IrPt3Ge2Si2 (Pm)

The starting structure is that of PtSi (Pnma), with 1/4 of the Pt replaced by Ir and 1/2 of the Si replaced by Ge in one ordered arrangement.

Method
Quantum ESPRESSO relaxed the cell in PBE, with GBRV 1.5 ultrasoft PBE pseudopotentials, cutoffs of 45 Ry for the orbitals and 360 Ry for the density, and Gaussian smearing of 0.1 eV. A copy was also relaxed with the machine-learned potential PET-MAD-S 1.6.

Computing times, on virtual CPUs of a shared server
Method | k-points | One run
PBE (Quantum ESPRESSO) | 6×10×6 | 3.6 min on 8 CPUs
r2SCAN (VASP) | 6×10×6 | not given
PET-MAD-S 1.6 | n/a | under 1 s on 1 CPU
One run is the wall time to compute the 8-atom cell from scratch, at fixed geometry with those k-points, plus any analysis of its bands, orbitals and charges, which differs between methods.

The density of states is a broadened average over interpolated bands, and can be 20% or more from the value at the Fermi level itself.

Properties
Property | Method and value
Formation energy (eV/atom) | PBE gives −0.572, PET-MAD-S 1.6 gives −0.587
Bulk modulus (GPa) | PET-MAD-S 1.6 gives 146
Density of states within 0.4 eV of E_F (states/eV per atom) | PBE gives 0.27

Stability
At 0 K, PET-MAD-S 1.6 finds no imaginary vibration in a supercell of 64 atoms.

Structure
The crystal is monoclinic (Pm). Its primitive cell in extended XYZ format, in Å:
8
Lattice="5.6064 0 0.0085 0 3.6645 0 0.0088 0 6.1552" pbc="T T T"
Si 1.066 0 2.583
Si 4.509 1.832 3.629
Ge 3.81 0 0.504
Ge 1.811 1.832 5.605
Ir 2.822 0 4.215
Pt 2.801 1.832 1.954
Pt 5.605 0 4.869
Pt 0.036 1.832 1.296